Crystal record: Pb3HfTi2O9 (Cmm2)

Pb3HfTi2O9 was modelled from Pb3ZrTi2O9 (Cmm2; itself made from PbTiO3 by substitution) by replacing Zr by Hf.

The geometry is from PBEsol (VASP, 520 eV cutoff) under symmetry constraints. Single-point runs followed with the hybrid HSE06 (VASP). Values from local-orbital PBE+U (SIESTA; U = 3.5 eV on Ti 3d) follow a separate relaxation.

Computing times, on virtual CPUs of a shared server
Method | k-points | One run
PBEsol (VASP) | 5×5×6 | not given
PBE+U (SIESTA) | 5×5×6 | 3.4 min on 6 CPUs
r2SCAN (VASP) | 5×5×6 | not given
HSE06 (VASP) | 3×3×3 | not given
One run is the wall time to compute the 15-atom cell from scratch, at fixed geometry with those k-points, plus any analysis of its bands, orbitals and charges, which differs between methods.

The HSE06 k-mesh misses a band edge, which was reached by a step of 0.24 eV along the PBEsol bands. Spin-orbit coupling is left out of the properties listed below, though the crystal holds Pb.

Property | Method and value
Band gap (eV) | PBEsol gives 2.06, HSE06 gives 3.35, PBE+U gives 2.58
Formation energy (eV/atom) | PBEsol gives −2.497
Volume per atom (Å³) | PBEsol gives 13.03, PBE+U gives 13.59
Harmonic-mean hole mass (m_e) | PBEsol gives 0.50, PBE+U gives 0.53

In PBEsol the gap is indirect; the valence edge is mainly O p and Pb s; the conduction edge is mainly Ti d.

At 0 K, the machine-learned potential SevenNet-0 finds no imaginary vibration in a supercell of 30 atoms.

data_Pb3HfTi2O9
_symmetry_space_group_name_H-M 'Cmm2'
_symmetry_Int_Tables_number 35
_cell_length_a 5.585
_cell_length_b 16.752
_cell_length_c 4.179
_cell_angle_alpha 90
_cell_angle_beta 90
_cell_angle_gamma 90
loop_
_atom_site_label
_atom_site_fract_x
_atom_site_fract_y
_atom_site_fract_z
O1 0.25 0.25 0.4921
O2 0 0.1701 0.0011
O3 0.241 0.0866 0.4972
O4 0 0.5 0.0341
Ti1 0 0.1682 0.5763
Hf1 0 0.5 0.5584
Pb1 0 0.3295 0.1162
Pb2 0 0 0.1176

Hf has 6 O at 1.99 to 2.19 Å; Ti has 5 O at 1.78 to 1.99 Å; Pb has 8 O at 2.49 to 2.89 Å.